Relaxed structures: GaAl6P6Sb

In GaAl6P6Sb, every Ga atom was replaced by B or In. Each began in the structure of GaAl6P6Sb, and the atoms and the lattice relaxed within its symmetry.

GaAl6P6Sb (R3m), relaxed in PBEsol (VASP):
{"group": "R3m", "cell": {"a": 3.925, "c": 67.725}, "sites": [["Al", "3a", 0, 0, 0.1475], ["Al", "3a", 0, 0, 0.2858], ["Al", "3a", 0, 0, 0.4243], ["Al", "3a", 0, 0, 0.5729], ["Al", "3a", 0, 0, 0.7114], ["Al", "3a", 0, 0, 0.9986], ["Ga", "3a", 0, 0, 0.8601], ["P", "3a", 0, 0, 0.0336], ["P", "3a", 0, 0, 0.1822], ["P", "3a", 0, 0, 0.3208], ["P", "3a", 0, 0, 0.6079], ["P", "3a", 0, 0, 0.7465], ["P", "3a", 0, 0, 0.895], ["Sb", "3a", 0, 0, 0.4634]]}

BAl6P6Sb (R3m), relaxed in PBEsol (VASP):
{"group": "R3m", "cell": {"a": 3.83, "c": 66.947}, "sites": [["Al", "3a", 0, 0, 0.1516], ["Al", "3a", 0, 0, 0.2838], ["Al", "3a", 0, 0, 0.4259], ["Al", "3a", 0, 0, 0.5698], ["Al", "3a", 0, 0, 0.7118], ["Al", "3a", 0, 0, 0.9978], ["B", "3a", 0, 0, 0.8617], ["P", "3a", 0, 0, 0.0332], ["P", "3a", 0, 0, 0.1866], ["P", "3a", 0, 0, 0.3191], ["P", "3a", 0, 0, 0.6051], ["P", "3a", 0, 0, 0.7473], ["P", "3a", 0, 0, 0.8909], ["Sb", "3a", 0, 0, 0.4655]]}

InAl6P6Sb (R3m), relaxed in PBEsol (VASP):
{"group": "R3m", "cell": {"a": 3.97, "c": 68.448}, "sites": [["Al", "3a", 0, 0, 0.1453], ["Al", "3a", 0, 0, 0.287], ["Al", "3a", 0, 0, 0.4232], ["Al", "3a", 0, 0, 0.5748], ["Al", "3a", 0, 0, 0.7111], ["Al", "3a", 0, 0, 0.999], ["In", "3a", 0, 0, 0.8603], ["P", "3a", 0, 0, 0.0337], ["P", "3a", 0, 0, 0.1795], ["P", "3a", 0, 0, 0.3216], ["P", "3a", 0, 0, 0.6095], ["P", "3a", 0, 0, 0.7458], ["P", "3a", 0, 0, 0.8974], ["Sb", "3a", 0, 0, 0.4619]]}

InAl6P6Sb (R3m), held on the lattice of GaAl6P6Sb, relaxed in r2SCAN (VASP):
{"group": "R3m", "cell": {"a": 3.933, "c": 67.732}, "sites": [["Al", "3a", 0, 0, 0.1451], ["Al", "3a", 0, 0, 0.287], ["Al", "3a", 0, 0, 0.4232], ["Al", "3a", 0, 0, 0.5748], ["Al", "3a", 0, 0, 0.7112], ["Al", "3a", 0, 0, 0.9991], ["In", "3a", 0, 0, 0.8603], ["P", "3a", 0, 0, 0.0337], ["P", "3a", 0, 0, 0.1793], ["P", "3a", 0, 0, 0.3216], ["P", "3a", 0, 0, 0.6095], ["P", "3a", 0, 0, 0.7459], ["P", "3a", 0, 0, 0.8975], ["Sb", "3a", 0, 0, 0.4619]]}

InAl6P6Sb (R3m), held on the lattice of GaAl6P6Sb, relaxed in PBEsol (VASP):
{"group": "R3m", "cell": {"a": 3.925, "c": 67.726}, "sites": [["Al", "3a", 0, 0, 0.1453], ["Al", "3a", 0, 0, 0.287], ["Al", "3a", 0, 0, 0.423], ["Al", "3a", 0, 0, 0.5749], ["Al", "3a", 0, 0, 0.711], ["Al", "3a", 0, 0, 0.999], ["In", "3a", 0, 0, 0.8605], ["P", "3a", 0, 0, 0.0337], ["P", "3a", 0, 0, 0.1795], ["P", "3a", 0, 0, 0.3216], ["P", "3a", 0, 0, 0.6096], ["P", "3a", 0, 0, 0.7457], ["P", "3a", 0, 0, 0.8976], ["Sb", "3a", 0, 0, 0.4617]]}
